Computed properties of TiTa2Te4 (C2/m)

The starting structure is a calculated one from the Alexandria database (agm003462747).

Method
VASP relaxed the cell in PBEsol, with PBE PAW potentials (Ti_sv, Te, Ta_pv), a 450 eV cutoff, Gaussian smearing of 0.1 eV. That geometry also served for the hybrid HSE06 (VASP) and r2SCAN (VASP). A copy was also relaxed with the machine-learned potential PET-OMat-S.

Computing times, on virtual CPUs of a shared AMD EPYC server
Method | k-points | One run
PBEsol (VASP) | 10×6×10 | not given
r2SCAN (VASP) | 10×6×10 | not given
HSE06 (VASP) | 6×4×6 | not given
PET-OMat-S | n/a | under 1 s on 1 CPU
PBEsol+DMFT (w2dynamics) | 10×6×10 | 17 min on 8 CPUs
One run is the wall time to compute the 7-atom cell from scratch, at fixed geometry with those k-points, plus any analysis of its bands, orbitals and charges, which differs between methods. DMFT's k-points and times are for primitive cells, which can have fewer atoms, and one run covers its bands and all the iterations of its loop.

The density of states is a broadened average over interpolated bands, and can be 20% or more from the value at the Fermi level itself. The spins were started parallel, and another order may lie lower.

Structure
The crystal is monoclinic (C2/m). Its primitive cell in extended XYZ format, in Å:
7
Lattice="0 3.5809 0 -2.7603 0 6.1084 7.399 -1.7904 -0.0012" pbc="T T T"
Ti 0 0 0
Te 0.221 0 2.711
Te 4.418 1.79 3.396
Te 5.236 0 0.179
Te -0.597 1.79 5.928
Ta 2.868 0 2.01
Ta 1.77 1.79 4.097

Properties
Formation energy (eV/atom): PBEsol gives −0.448, PET-OMat-S gives −0.427
Spin moment per atom (μB): PBEsol gives 0.13, HSE06 gives 0.22, r2SCAN gives 0.20
Volume per atom (Å³): PBEsol gives 23.12, PET-OMat-S gives 24.15
Bulk modulus (GPa): PET-OMat-S gives 67
Density of states at E_F (states/eV per atom): PBEsol gives 0.60, r2SCAN gives 0.43

It has no band gap in PBEsol, and the states at the Fermi level are mainly Ti d and Ta d. Dynamical mean-field theory (PBEsol+DMFT in w2dynamics; U = 3.7 eV and J = 0.57 eV on Ti d; a static U of 2 eV on Te p) describes the paramagnet at 600 K. Such results depend on U and J, and some true Mott insulators stay metals. The paramagnet is a metal whose quasiparticles are damped, so its mass enhancement is rough. It has a mass enhancement of 1.8 and unscreened d moments of up to 0.9 μB.

Stability
At 0 K, PET-OMat-S finds no imaginary vibration in a supercell of 28 atoms.